Relaxed structures: Zr2TiAu

One point defect at a time was put into Zr2TiAu: Ti vacancy; Zr-on-Ti antisite; Zr vacancy. The perfect cell has 32 atoms. Its lattice was held, and the atoms relaxed.

A neutral Ti vacancy in Zr2TiAu (P4/mmm), 32-atom cell, relaxed in r2SCAN:
{"group": "I4/mmm", "cell": {"a": 8.905, "c": 16.169}, "sites": [["Au", "4d", 0, 0.5, 0.25], ["Au", "4e", 0, 0, 0.2391], ["Au", "8f", 0.25, 0.25, 0.25], ["Ti", "2b", 0, 0, 0.5], ["Ti", "4c", 0, 0.5, 0], ["Ti", "8h", 0.2286, 0.2286, 0.5], ["Zr", "16n", 0, 0.2459, 0.1137], ["Zr", "16n", 0, 0.2516, 0.3689]]}

A neutral Ti vacancy in Zr2TiAu (P4/mmm), 32-atom cell, relaxed in PBEsol:
{"group": "I4/mmm", "cell": {"a": 8.844, "c": 15.85}, "sites": [["Au", "4d", 0, 0.5, 0.25], ["Au", "4e", 0, 0, 0.2418], ["Au", "8f", 0.25, 0.25, 0.25], ["Ti", "2b", 0, 0, 0.5], ["Ti", "4c", 0, 0.5, 0], ["Ti", "8h", 0.2304, 0.2304, 0.5], ["Zr", "16n", 0, 0.2456, 0.1147], ["Zr", "16n", 0, 0.2517, 0.3696]]}

A neutral Zr-on-Ti antisite in Zr2TiAu (P4/mmm), 32-atom cell, relaxed in r2SCAN:
{"group": "I4/mmm", "cell": {"a": 8.905, "c": 16.169}, "sites": [["Au", "4d", 0, 0.5, 0.25], ["Au", "4e", 0, 0, 0.2452], ["Au", "8f", 0.25, 0.25, 0.25], ["Ti", "2b", 0, 0, 0.5], ["Ti", "4c", 0, 0.5, 0], ["Ti", "8h", 0.2456, 0.2456, 0.5], ["Zr", "2a", 0, 0, 0], ["Zr", "16n", 0, 0.248, 0.3733], ["Zr", "16n", 0, 0.2545, 0.1271]]}

A neutral Zr-on-Ti antisite in Zr2TiAu (P4/mmm), 32-atom cell, relaxed in PBEsol:
{"group": "I4/mmm", "cell": {"a": 8.844, "c": 15.85}, "sites": [["Au", "4d", 0, 0.5, 0.25], ["Au", "4e", 0, 0, 0.2455], ["Au", "8f", 0.25, 0.25, 0.25], ["Ti", "2b", 0, 0, 0.5], ["Ti", "4c", 0, 0.5, 0], ["Ti", "8h", 0.246, 0.246, 0.5], ["Zr", "2a", 0, 0, 0], ["Zr", "16n", 0, 0.2482, 0.3739], ["Zr", "16n", 0, 0.2544, 0.1265]]}

A neutral Zr vacancy in Zr2TiAu (P4/mmm), 32-atom cell, relaxed in r2SCAN:
{"group": "I4mm", "cell": {"a": 8.905, "c": 16.169}, "sites": [["Au", "8d", 0, 0.2438, 0.744], ["Au", "8d", 0, 0.2457, 0.2538], ["Ti", "8d", 0, 0.2516, 0.5032], ["Ti", "8d", 0, 0.2707, 0.9966], ["Zr", "2a", 0, 0, 0.3776], ["Zr", "2a", 0, 0, 0.6233], ["Zr", "2a", 0, 0, 0.8715], ["Zr", "4b", 0, 0.5, 0.1288], ["Zr", "4b", 0, 0.5, 0.3688], ["Zr", "8c", 0.2394, 0.2394, 0.1273], ["Zr", "8c", 0.2476, 0.2476, 0.8768]]}

A neutral Zr vacancy in Zr2TiAu (P4/mmm), 32-atom cell, relaxed in PBEsol:
{"group": "I4mm", "cell": {"a": 8.844, "c": 15.85}, "sites": [["Au", "8d", 0, 0.2422, 0.7446], ["Au", "8d", 0, 0.2426, 0.2527], ["Ti", "8d", 0, 0.2533, 0.5028], ["Ti", "8d", 0, 0.2705, 0.9974], ["Zr", "2a", 0, 0, 0.3789], ["Zr", "2a", 0, 0, 0.6219], ["Zr", "2a", 0, 0, 0.8739], ["Zr", "4b", 0, 0.5, 0.1299], ["Zr", "4b", 0, 0.5, 0.3677], ["Zr", "8c", 0.2403, 0.2403, 0.1267], ["Zr", "8c", 0.2477, 0.2477, 0.8769]]}
